Crystal record: Au2N4TeSe (P1)

This crystal was modelled from AuN2Te (P-1) by replacing 50% of the Te by Se in an ordered pattern.

Method
r2SCAN+D3(BJ): meta-GGA DFT (VASP), gave the structure
G0W0@HSE06: many-body GW (VASP), at the r2SCAN+D3(BJ) geometry
rev-vdW-DF2: plane-wave DFT (VASP), relaxed for itself

Computing times, on virtual CPUs of a shared AMD EPYC server
Method | k-points | One run
r2SCAN+D3(BJ) (VASP) | 6×4×3 | 5.4 min on 1 CPU
rev-vdW-DF2 (VASP) | 6×4×3 | 2.7 min on 2 CPUs
r2SCAN+rVV10 (VASP) | 6×4×3 | 7.4 min on 1 CPU
OFR2 (VASP) | 6×4×3 | 5 min on 1 CPU
DD-r2SCANH (VASP) | 4×2×2 | 3.7 min on 4 CPUs
HSE06+D3(BJ) (VASP) | 4×3×2 | 3 min on 16 CPUs
G0W0@HSE06 (VASP) | 4×2×2 | 65 min on 16 CPUs
evGW0@r2SCAN (VASP) | 4×2×2 | 40 min on 16 CPUs
One run is the wall time to compute the 8-atom cell from scratch, at fixed geometry with those k-points, plus any analysis of its bands, orbitals and charges, which differs between methods. One run of DD-r2SCANH (VASP) leaves out the run for its permittivity. Semilocal runs correct the energies, forces and stresses of HSE06+D3(BJ) (VASP) for a coarse k-mesh, and a single run's time leaves them out.

The G0W0@HSE06 gap is rough, as its basis and k-mesh aren't fully converged. Spin-orbit coupling is left out of the properties listed below, though the crystal holds Te.

Structure
The crystal is triclinic (P1). Its primitive cell in extended XYZ format, in Å:
8
Lattice="3.7902 -0.0573 -0.1233 -0.0603 6.3432 0.0598 0.1886 1.1544 7.9973" pbc="T T T"
N 3.399 2.444 3.149
N 0.52 4.99 4.771
N 0.395 1.792 2.946
N 3.543 5.719 4.787
Se 1.858 5.194 1.388
Te 2.049 2.211 6.618
Au 3.725 6.205 0.027
Au 1.862 3.196 0.02

Properties
Property | r2SCAN+D3(BJ) | G0W0@HSE06 | rev-vdW-DF2
Band gap (eV) | 1.20 | 2.37 | 1.02
Formation energy (eV/atom) | −0.016 | n/a | 0.010
Volume per atom (Å³) | 24.02 | n/a | 24.94
Bulk modulus (GPa) | 11 | n/a | 9
Harmonic-mean electron mass (m_e) | 0.790 | n/a | n/a

In r2SCAN+D3(BJ) the gap is indirect; the valence edge is mainly Se p and Te p; the conduction edge is mainly Au d, Te p and Se p. The self-consistent evGW0@r2SCAN in the program VASP gives a band gap of 2.29 eV.

Stability
At 0 K, rev-vdW-DF2 finds no imaginary vibration at the zone centre, though the machine-learned potential PET-OMat-S+D3(BJ) finds it unstable, with imaginary vibration in a supercell of 32 atoms (down to 42i cm⁻¹).